Cubic Y6LuGaO from first principles

This crystal was built from Y6In2O (Fm-3m) by replacing In by Ga, then replacing 50% of the Ga by Lu in an ordered pattern.

VASP relaxed the cell in r2SCAN, with PBE PAW potentials (O, Ga_d, Y_sv, Lu), a 520 eV cutoff, Gaussian smearing of 0.1 eV. That geometry also served for the hybrid HSE06 (VASP). A copy was also relaxed with PBEsol (VASP).

Computing times, on virtual CPUs of a shared Intel Xeon server
Method | k-points | One run
r2SCAN (VASP) | 6×6×6 | 5.9 min on 2 CPUs
PBEsol (VASP) | 6×6×6 | 3.4 min on 1 CPU
r2SCAN+rVV10 (VASP) | 6×6×6 | 8.4 min on 2 CPUs
MS1 (VASP) | 6×6×6 | 3.7 min on 6 CPUs
HSE06 (VASP) | 6×6×6 | 38 min on 16 CPUs
One run is the wall time to compute the 9-atom cell from scratch, at fixed geometry with those k-points, plus any analysis of its bands, orbitals and charges, which differs between methods. HSE06 (VASP) takes its exact exchange from every second k-point along each axis.

HSE06 tends to make a metal's bands too wide and its moments too large, so a GGA is often nearer to measurement. The density of states is a broadened average over interpolated bands, and can be 20% or more from the value at the Fermi level itself.

The crystal is cubic (F-43m). Its primitive cell in JSON:
{"lattice_angstrom": [[0.0, 4.9053, 4.9053], [4.9053, 0.0, 4.9053], [4.9053, 4.9053, 0.0]], "species": ["O", "Y", "Y", "Y", "Y", "Y", "Y", "Lu", "Ga"], "fractional": [[0.0, 0.0, 0.0], [0.7554, 0.2446, 0.2446], [0.2446, 0.7554, 0.7554], [0.2446, 0.7554, 0.2446], [0.7554, 0.2446, 0.7554], [0.2446, 0.2446, 0.7554], [0.7554, 0.7554, 0.2446], [0.25, 0.25, 0.25], [0.75, 0.75, 0.75]]}

Property | Method and value
Formation energy (eV/atom) | r2SCAN gives −0.770, PBEsol gives −0.733
Volume per atom (Å³) | r2SCAN gives 26.23, PBEsol gives 25.03
Density of states within 0.4 eV of E_F (states/eV per atom) | r2SCAN gives 0.84, HSE06 gives 0.57, PBEsol gives 1.02

It has no band gap in r2SCAN, and the states at the Fermi level are mainly Y d. It has none in HSE06 either.

At 0 K, the machine-learned potential SevenNet-l3i5 finds it unstable, with imaginary vibration at the zone centre (down to 64i cm⁻¹). Its r2SCAN energy of mixing from Y6Ga2O and Y6Lu2O in the Fm-3m structure is +28 meV/atom.